Relaxed structures: Sr2TiSnO6

Biaxial strain was applied to Sr2TiSnO6 in the (110) plane. Positive strain is tensile. The atoms and the rest of the lattice relaxed, so that the only stress is the imposed one.

Sr2TiSnO6 (Fm-3m), -0.5% biaxial strain in the (110) plane, relaxed in PBE (GPAW):
{"group": "Immm", "cell": {"a": 5.66, "b": 5.708, "c": 8.004}, "sites": [["O", "4i", 0, 0, 0.2556], ["O", "8n", 0.2448, 0.2442, 0.5], ["Sn", "2a", 0, 0, 0], ["Sr", "4j", 0, 0.5, 0.2495], ["Ti", "2c", 0, 0, 0.5]]}

Sr2TiSnO6 (Fm-3m), +0.5% biaxial strain in the (110) plane, relaxed in PBE (GPAW):
{"group": "Immm", "cell": {"a": 5.669, "b": 5.717, "c": 8.085}, "sites": [["O", "4i", 0, 0, 0.2555], ["O", "8n", 0.2447, 0.2441, 0.5], ["Sn", "2a", 0, 0, 0], ["Sr", "4j", 0, 0.5, 0.2495], ["Ti", "2c", 0, 0, 0.5]]}

Sr2TiSnO6 (Fm-3m), +1% biaxial strain in the (110) plane, relaxed in PBE (GPAW):
{"group": "Immm", "cell": {"a": 5.65, "b": 5.745, "c": 8.125}, "sites": [["O", "4i", 0, 0, 0.2554], ["O", "8n", 0.2449, 0.2437, 0.5], ["Sn", "2a", 0, 0, 0], ["Sr", "4j", 0, 0.5, 0.2488], ["Ti", "2c", 0, 0, 0.5]]}

Sr2TiSnO6 (Fm-3m), +1% biaxial strain in the (110) plane, other dimensions held, relaxed in PBE (GPAW):
{"group": "Immm", "cell": {"a": 5.688, "b": 5.745, "c": 8.125}, "sites": [["O", "4i", 0, 0, 0.2555], ["O", "8n", 0.2447, 0.244, 0.5], ["Sn", "2a", 0, 0, 0], ["Sr", "4j", 0, 0.5, 0.2493], ["Ti", "2c", 0, 0, 0.5]]}
